Relaxed structures: PrRh3B2

In PrRh3B2, a fraction x of the Pr atoms was replaced by La. Every composition used one cell of 12 atoms with 2 of these sites, and the atoms and the lattice relaxed.

PrRh3B2 (P6/mmm), spin-polarized, relaxed in PBEsol (VASP) (doubtful: the k-mesh, or the interpolation on it, may be too coarse):
{"group": "P6/mmm", "cell": {"a": 5.419, "c": 3.065}, "sites": [["B", "2c", "1/3", "2/3", 0], ["Pr", "1a", 0, 0, 0], ["Rh", "3g", 0, 0.5, 0.5]]}

PrRh3B2 (P6/mmm), spin-polarized, relaxed in BEEF-vdW (VASP):
{"group": "P6/mmm", "cell": {"a": 5.503, "c": 3.137}, "sites": [["B", "2c", "1/3", "2/3", 0], ["Pr", "1a", 0, 0, 0], ["Rh", "3g", 0, 0.5, 0.5]]}

LaRh3B2 (P6/mmm), relaxed in PBEsol (VASP):
{"group": "P6/mmm", "cell": {"a": 5.438, "c": 3.128}, "sites": [["B", "2c", "1/3", "2/3", 0], ["La", "1a", 0, 0, 0], ["Rh", "3g", 0, 0.5, 0.5]]}

LaRh3B2 (P6/mmm), relaxed in BEEF-vdW (VASP):
{"group": "P6/mmm", "cell": {"a": 5.513, "c": 3.183}, "sites": [["B", "2c", "1/3", "2/3", 0], ["La", "1a", 0, 0, 0], ["Rh", "3g", 0, 0.5, 0.5]]}
